Relaxed structures: NbW3S2Se6

Biaxial strain was applied to NbW3S2Se6 in the (001) plane. Positive strain is tensile. Indices refer to the conventional cell of the ordered crystal (Cm). The atoms and the rest of the lattice relaxed, so that the only stress is the imposed one.

NbW3S2Se6 (Cm), -0.8% biaxial strain in the (001) plane, relaxed in PBE+D3(BJ):
{"group": "Cm", "cell": {"a": 25.482, "b": 3.258, "c": 5.697, "beta": 102.41}, "sites": [["Nb", "2a", 0.3765, 0, 0.0432], ["S", "2a", 0.1871, 0, 0.8521], ["S", "2a", 0.4373, 0, 0.7628], ["Se", "2a", 0.0573, 0, 0.7285], ["Se", "2a", 0.0589, 0.5, 0.2274], ["Se", "2a", 0.1934, 0.5, 0.3581], ["Se", "2a", 0.3073, 0.5, 0.1456], ["Se", "2a", 0.3079, 0, 0.6402], ["Se", "2a", 0.4455, 0.5, 0.2801], ["W", "2a", 0.1259, 0, 0.4645], ["W", "2a", 0.1261, 0.5, 0.9568], ["W", "2a", 0.3763, 0.5, 0.5407]]}

NbW3S2Se6 (Cm), +0.8% biaxial strain in the (001) plane, relaxed in PBE+D3(BJ):
{"group": "Cm", "cell": {"a": 25.848, "b": 3.311, "c": 5.674, "beta": 102.45}, "sites": [["Nb", "2a", 0.1234, 0.5, 0.2909], ["S", "2a", 0.0639, 0.5, 0.8907], ["S", "2a", 0.314, 0.5, 0.4845], ["Se", "2a", 0.0553, 0, 0.391], ["Se", "2a", 0.1908, 0.5, 0.0173], ["Se", "2a", 0.1917, 0, 0.5244], ["Se", "2a", 0.3076, 0, 0.978], ["Se", "2a", 0.44, 0, 0.1072], ["Se", "2a", 0.4416, 0.5, 0.6111], ["W", "2a", 0.1236, 0, 0.786], ["W", "2a", 0.3739, 0, 0.7056], ["W", "2a", 0.3741, 0.5, 0.2132]]}

NbW3S2Se6 (Cm), +1.6% biaxial strain in the (001) plane, relaxed in PBE+D3(BJ):
{"group": "Cm", "cell": {"a": 25.968, "b": 3.337, "c": 5.662, "beta": 101.92}, "sites": [["Nb", "2a", 0.1234, 0.5, 0.2904], ["S", "2a", 0.0644, 0.5, 0.8918], ["S", "2a", 0.3147, 0.5, 0.4887], ["Se", "2a", 0.0558, 0, 0.3921], ["Se", "2a", 0.1903, 0.5, 0.0129], ["Se", "2a", 0.1912, 0, 0.5203], ["Se", "2a", 0.3082, 0, 0.9822], ["Se", "2a", 0.4396, 0, 0.106], ["Se", "2a", 0.4411, 0.5, 0.6098], ["W", "2a", 0.1236, 0, 0.7851], ["W", "2a", 0.374, 0, 0.7065], ["W", "2a", 0.3742, 0.5, 0.214]]}

NbW3S2Se6 (Cm), +1.6% biaxial strain in the (001) plane, other dimensions held, relaxed in PBE+D3(BJ):
{"group": "Cm", "cell": {"a": 26.055, "b": 3.337, "c": 5.69, "beta": 102.39}, "sites": [["Nb", "2a", 0.1234, 0.5, 0.2903], ["S", "2a", 0.0646, 0.5, 0.8906], ["S", "2a", 0.3149, 0.5, 0.4859], ["Se", "2a", 0.0561, 0, 0.3914], ["Se", "2a", 0.1902, 0.5, 0.0159], ["Se", "2a", 0.1908, 0, 0.5232], ["Se", "2a", 0.3085, 0, 0.9792], ["Se", "2a", 0.4394, 0, 0.1071], ["Se", "2a", 0.441, 0.5, 0.6109], ["W", "2a", 0.1236, 0, 0.7863], ["W", "2a", 0.3741, 0, 0.7058], ["W", "2a", 0.3742, 0.5, 0.2135]]}
